Relaxed structures: BaFI

In BaFI, a fraction x of the I atoms was replaced by Cl. Every composition used one cell of 12 atoms with 4 of these sites, and the atoms and the lattice relaxed.

BaFI (P4/nmm), relaxed in PBE (SIESTA):
{"group": "P4/nmm", "origin": 2, "cell": {"a": 4.627, "c": 8.159}, "sites": [["Ba", "2c", 0.25, 0.25, 0.8296], ["F", "2a", 0.25, 0.75, 0], ["I", "2c", 0.25, 0.25, 0.3532]]}

Ba4F4I3Cl (I4mm), relaxed in PBE (SIESTA):
{"group": "I4mm", "cell": {"a": 6.44, "c": 16.373}, "sites": [["Ba", "2a", 0, 0, 0.3281], ["Ba", "2a", 0, 0, 0.834], ["Ba", "4b", 0, 0.5, 0.1582], ["Cl", "2a", 0, 0, 0.103], ["F", "8c", 0.2457, 0.2457, 0.7478], ["I", "2a", 0, 0, 0.5684], ["I", "4b", 0, 0.5, 0.4294]]}

Ba2F2ICl (P4mm), relaxed in PBEsol (Quantum ESPRESSO):
{"group": "P4mm", "cell": {"a": 4.42, "c": 8.095}, "sites": [["Ba", "1a", 0, 0, 0.8025], ["Ba", "1b", 0.5, 0.5, 0.16], ["Cl", "1b", 0.5, 0.5, 0.6892], ["F", "2c", 0, 0.5, 0.9917], ["I", "1a", 0, 0, 0.365]]}

Ba2F2ICl (P4mm), relaxed in PBE (SIESTA):
{"group": "P4mm", "cell": {"a": 4.456, "c": 8.236}, "sites": [["Ba", "1a", 0, 0, 0.8032], ["Ba", "1b", 0.5, 0.5, 0.1581], ["Cl", "1b", 0.5, 0.5, 0.6893], ["F", "2c", 0, 0.5, 0.9915], ["I", "1a", 0, 0, 0.3665]]}

Ba4F4ICl3 (I4mm), relaxed in PBE (SIESTA):
{"group": "I4mm", "cell": {"a": 6.309, "c": 15.127}, "sites": [["Ba", "2a", 0, 0, 0.3583], ["Ba", "2a", 0, 0, 0.8397], ["Ba", "4b", 0, 0.5, 0.1556], ["Cl", "2a", 0, 0, 0.5802], ["Cl", "4b", 0, 0.5, 0.4218], ["F", "8c", 0.2456, 0.2456, 0.2511], ["I", "2a", 0, 0, 0.0623]]}

BaFCl (P4/nmm), relaxed in PBE (SIESTA):
{"group": "P4/nmm", "origin": 2, "cell": {"a": 4.401, "c": 7.284}, "sites": [["Ba", "2c", 0.25, 0.25, 0.7951], ["Cl", "2c", 0.25, 0.25, 0.3537], ["F", "2a", 0.25, 0.75, 0]]}
